Orthorhombic HfZrSn2O8 from first principles

HfZrSn2O8 was built from HfZr3O8 (Amm2; itself made from ZrO2 by substitution) by rearranging the Zr and Hf atoms into a pattern of space group P-42m, then replacing 66.7% of the Zr by Sn in an ordered pattern.

Structure relaxed by PBE in the program VASP. Also run on that structure: the hybrid HSE06@PBE (GPAW). Relaxed separately: the machine-learned potential SevenNet-0.

Computing times, on virtual CPUs of a shared server
Method | k-points | One run
PBE (VASP) | 5×5×5 | not given
r2SCAN (GPAW) | 5×5×5 | 8.6 min on 6 CPUs
HSE06@PBE (GPAW) | 3×3×3 | 3.7 min on 4 CPUs
SevenNet-0 | n/a | under 1 s on 1 CPU
One run is the wall time to compute the 12-atom cell from scratch, at fixed geometry with those k-points, plus any analysis of its bands, orbitals and charges, which differs between methods.

A machine-learned potential finds that this structure, once disturbed, distorts and gains at least 69 meV per atom.

The crystal is orthorhombic (P222). Its primitive cell in extended XYZ format, in Å:
12
Lattice="3.5918 -3.5918 0 3.6512 3.6512 0 0 0 5.2749" pbc="T T T"
O 3.691 -1.589 3.677
O 3.552 1.688 3.677
O 3.798 1.935 1.026
O 3.445 -1.837 1.026
O 1.983 0.119 1.598
O 5.26 -0.021 1.598
O 1.735 -0.127 4.249
O 5.508 0.226 4.249
Sn 5.418 -1.747 2.637
Sn 3.592 -3.572 0
Zr 1.796 -1.776 2.637
Hf 3.622 0.049 0

Hf has 8 O at 2.15 to 2.29 Å; Zr has 8 O at 2.17 to 2.31 Å; Sn has 8 O at 2.02 to 2.55 Å.

Band gap (eV): PBE gives 2.79, HSE06@PBE gives 4.44
Formation energy (eV/atom): PBE gives −2.482, SevenNet-0 gives −2.493
Volume per atom (Å³): PBE gives 11.53, SevenNet-0 gives 11.67
Harmonic-mean electron mass (m_e): PBE gives 0.438

In PBE the gap is nearly direct; the valence edge is mainly O p; the conduction edge is mainly Sn s and O p.

At 0 K, PBE finds it unstable, with imaginary vibration at the zone centre (down to 76i cm⁻¹).